Relaxed structures: Ru5GeSi2

Biaxial strain was applied to Ru5GeSi2 in the (100) plane. Positive strain is tensile. Indices refer to the conventional cell of the ordered crystal (P2/m). The atoms and the rest of the lattice relaxed, so that the only stress is the imposed one.

Ru5GeSi2 (P2/m), -1% biaxial strain in the (100) plane, relaxed in PBE (Quantum ESPRESSO):
{"group": "P2/m", "cell": {"a": 5.389, "b": 4.031, "c": 9.828, "beta": 90.01}, "sites": [["Ge", "2n", 0.3764, 0.5, 0.1428], ["Ru", "1c", 0, 0, 0.5], ["Ru", "1d", 0.5, 0, 0], ["Ru", "2m", 0.1517, 0, 0.23], ["Ru", "2m", 0.3428, 0, 0.7242], ["Ru", "2n", 0.1612, 0.5, 0.8898], ["Ru", "2n", 0.3288, 0.5, 0.3978], ["Si", "1a", 0, 0, 0], ["Si", "1g", 0.5, 0, 0.5], ["Si", "2n", 0.1205, 0.5, 0.6402]]}

Ru5GeSi2 (P2/m), -2% biaxial strain in the (100) plane, relaxed in PBE (Quantum ESPRESSO):
{"group": "P2/m", "cell": {"a": 5.47, "b": 3.99, "c": 9.728, "beta": 90.04}, "sites": [["Ge", "2n", 0.383, 0.5, 0.1453], ["Ru", "1c", 0, 0, 0.5], ["Ru", "1d", 0.5, 0, 0], ["Ru", "2m", 0.1505, 0, 0.2297], ["Ru", "2m", 0.3429, 0, 0.7239], ["Ru", "2n", 0.1629, 0.5, 0.8913], ["Ru", "2n", 0.3269, 0.5, 0.3998], ["Si", "1a", 0, 0, 0], ["Si", "1g", 0.5, 0, 0.5], ["Si", "2n", 0.1128, 0.5, 0.6429]]}

Ru5GeSi2 (P2/m), -3% biaxial strain in the (100) plane, relaxed in PBE (Quantum ESPRESSO):
{"group": "P2/m", "cell": {"a": 5.577, "b": 3.949, "c": 9.629, "beta": 90.03}, "sites": [["Ge", "2n", 0.3917, 0.5, 0.1492], ["Ru", "1c", 0, 0, 0.5], ["Ru", "1d", 0.5, 0, 0], ["Ru", "2m", 0.1489, 0, 0.2293], ["Ru", "2m", 0.3427, 0, 0.723], ["Ru", "2n", 0.1647, 0.5, 0.8935], ["Ru", "2n", 0.3242, 0.5, 0.4036], ["Si", "1a", 0, 0, 0], ["Si", "1g", 0.5, 0, 0.5], ["Si", "2n", 0.1026, 0.5, 0.647]]}

Ru5GeSi2 (P2/m), -3% biaxial strain in the (100) plane, other dimensions held, relaxed in PBE (Quantum ESPRESSO):
{"group": "P2/m", "cell": {"a": 5.318, "b": 3.949, "c": 9.629, "beta": 90.02}, "sites": [["Ge", "2n", 0.3714, 0.5, 0.8592], ["Ru", "1c", 0, 0, 0.5], ["Ru", "1d", 0.5, 0, 0], ["Ru", "2m", 0.149, 0, 0.769], ["Ru", "2m", 0.3458, 0, 0.2745], ["Ru", "2n", 0.1629, 0.5, 0.11], ["Ru", "2n", 0.3285, 0.5, 0.6029], ["Si", "1a", 0, 0, 0], ["Si", "1g", 0.5, 0, 0.5], ["Si", "2n", 0.1253, 0.5, 0.3614]]}
